CsTl2NbTe3Se (Cm)

This crystal was modelled from Tl3NbS4 (I-43m) by replacing 33.3% of the Tl by Cs in an ordered pattern, then replacing S by Te, then replacing 25% of the Te by Se in an ordered pattern.

How was it computed?
VASP relaxed the cell in HSE06, with PBE PAW potentials (Se, Nb_sv, Te_GW, Cs_sv, Tl_d), a 450 eV cutoff, Gaussian smearing of 0.02 eV, 25% exact exchange screened at 0.2 1/Å, and energies, forces and stresses corrected to twice the k-points along each axis by r2SCAN's change. A copy was also relaxed with r2SCAN (VASP).

Computing times, on virtual CPUs of a shared Intel Xeon server
Method | k-points | One run
HSE06 (VASP) | 2×2×2 | 5.7 min on 4 CPUs
r2SCAN (VASP) | 5×5×5 | 4 min on 4 CPUs
SOGGA11-X (VASP) | 3×3×3 | 7 min on 16 CPUs
One run is the wall time to compute the 8-atom cell from scratch, at fixed geometry with those k-points, plus any analysis of its bands, orbitals and charges, which differs between methods. Semilocal runs correct the energies, forces and stresses of HSE06 (VASP) for a coarse k-mesh, and a single run's time leaves them out.

Spin-orbit coupling is left out of the properties listed below, though the crystal holds Te and Tl. The HSE06 k-mesh is coarse, which can put its gap about 0.05 eV off.

Where are the atoms?
data_CsTl2NbTe3Se
_symmetry_space_group_name_H-M 'Cm'
_symmetry_Int_Tables_number 8
_cell_length_a 9.26
_cell_length_b 12.169
_cell_length_c 7.225
_cell_angle_alpha 90
_cell_angle_beta 128.77
_cell_angle_gamma 90
loop_
_atom_site_label
_atom_site_fract_x
_atom_site_fract_y
_atom_site_fract_z
Se1 0.6921 0 0.6512
Te1 0.0384 0 0.3737
Te2 0.1564 0.1844 0.9942
Nb1 0.008 0 0.9907
Cs1 0.5175 0 0.9989
Tl1 0.2156 0.2545 0.4985

What is known of its stability?
At 0 K, the machine-learned potential PET-OMat-S finds no imaginary vibration in a supercell of 64 atoms.

What does the calculation predict?
Band gap (eV): HSE06 gives 2.20, r2SCAN gives 1.69
Formation energy (eV/atom): HSE06 gives −0.672, r2SCAN gives −0.716
Volume per atom (Å³): HSE06 gives 39.68, r2SCAN gives 39.05

In HSE06 the valence edge is mainly Te p; the conduction edge is mainly Nb d. SOGGA11-X typically makes a semiconductor's gap 1.6 eV too wide. The hybrid SOGGA11-X in the program VASP disagrees on the band gap, giving 3.68 eV. PBEsol in the program GPAW disagrees on the volume per atom, giving 36.02 Å³.